Relaxed structures: YN

In YN, one Y atom in 16 was replaced by Ca, Cd or Lu. All runs used one cell of 32 atoms, in which the atoms and the lattice relaxed.

YN (Fm-3m), relaxed in SG4 (VASP):
{"group": "Fm-3m", "cell": {"a": 4.852}, "sites": [["N", "4b", 0, 0, 0.5], ["Y", "4a", 0, 0, 0]]}

Ca substituting for Y in YN (Fm-3m), 1 in 16, relaxed in r2SCAN (VASP):
{"group": "Im-3m", "cell": {"a": 9.8}, "sites": [["Ca", "2a", 0, 0, 0], ["N", "8c", 0.25, 0.25, 0.25], ["N", "12d", 0, 0.25, 0.5], ["N", "12e", 0, 0, 0.2566], ["Y", "6b", 0, 0, 0.5], ["Y", "24h", 0, 0.2491, 0.2491]]}

Ca substituting for Y in YN (Fm-3m), 1 in 16, relaxed in PBEsol (VASP):
{"group": "Im-3m", "cell": {"a": 9.717}, "sites": [["Ca", "2a", 0, 0, 0], ["N", "8c", 0.25, 0.25, 0.25], ["N", "12d", 0, 0.25, 0.5], ["N", "12e", 0, 0, 0.2565], ["Y", "6b", 0, 0, 0.5], ["Y", "24h", 0, 0.2492, 0.2492]]}

Cd substituting for Y in YN (Fm-3m), 1 in 16, spin-polarized, relaxed in r2SCAN (VASP):
{"group": "Im-3m", "cell": {"a": 9.78}, "sites": [["Cd", "2a", 0, 0, 0], ["N", "8c", 0.25, 0.25, 0.25], ["N", "12d", 0, 0.25, 0.5], ["N", "12e", 0, 0, 0.2589], ["Y", "6b", 0, 0, 0.5], ["Y", "24h", 0, 0.249, 0.249]]}

Cd substituting for Y in YN (Fm-3m), 1 in 16, spin-polarized, relaxed in PBEsol (VASP):
{"group": "Im-3m", "cell": {"a": 9.7}, "sites": [["Cd", "2a", 0, 0, 0], ["N", "8c", 0.25, 0.25, 0.25], ["N", "12d", 0, 0.25, 0.5], ["N", "12e", 0, 0, 0.2599], ["Y", "6b", 0, 0, 0.5], ["Y", "24h", 0, 0.2487, 0.2487]]}

Lu substituting for Y in YN (Fm-3m), 1 in 16, relaxed in r2SCAN (VASP):
{"group": "Im-3m", "cell": {"a": 9.775}, "sites": [["Lu", "2a", 0, 0, 0], ["N", "8c", 0.25, 0.25, 0.25], ["N", "12d", 0, 0.25, 0.5], ["N", "12e", 0, 0, 0.2475], ["Y", "6b", 0, 0, 0.5], ["Y", "24h", 0, 0.2495, 0.2495]]}

Lu substituting for Y in YN (Fm-3m), 1 in 16, relaxed in PBEsol (VASP):
{"group": "Im-3m", "cell": {"a": 9.693}, "sites": [["Lu", "2a", 0, 0, 0], ["N", "8c", 0.25, 0.25, 0.25], ["N", "12d", 0, 0.25, 0.5], ["N", "12e", 0, 0, 0.2475], ["Y", "6b", 0, 0, 0.5], ["Y", "24h", 0, 0.2495, 0.2495]]}

Lu substituting for Y in YN (Fm-3m), 1 in 16, relaxed in SG4 (VASP):
{"group": "Im-3m", "cell": {"a": 9.687}, "sites": [["Lu", "2a", 0, 0, 0], ["N", "8c", 0.25, 0.25, 0.25], ["N", "12d", 0, 0.25, 0.5], ["N", "12e", 0, 0, 0.2476], ["Y", "6b", 0, 0, 0.5], ["Y", "24h", 0, 0.2495, 0.2495]]}
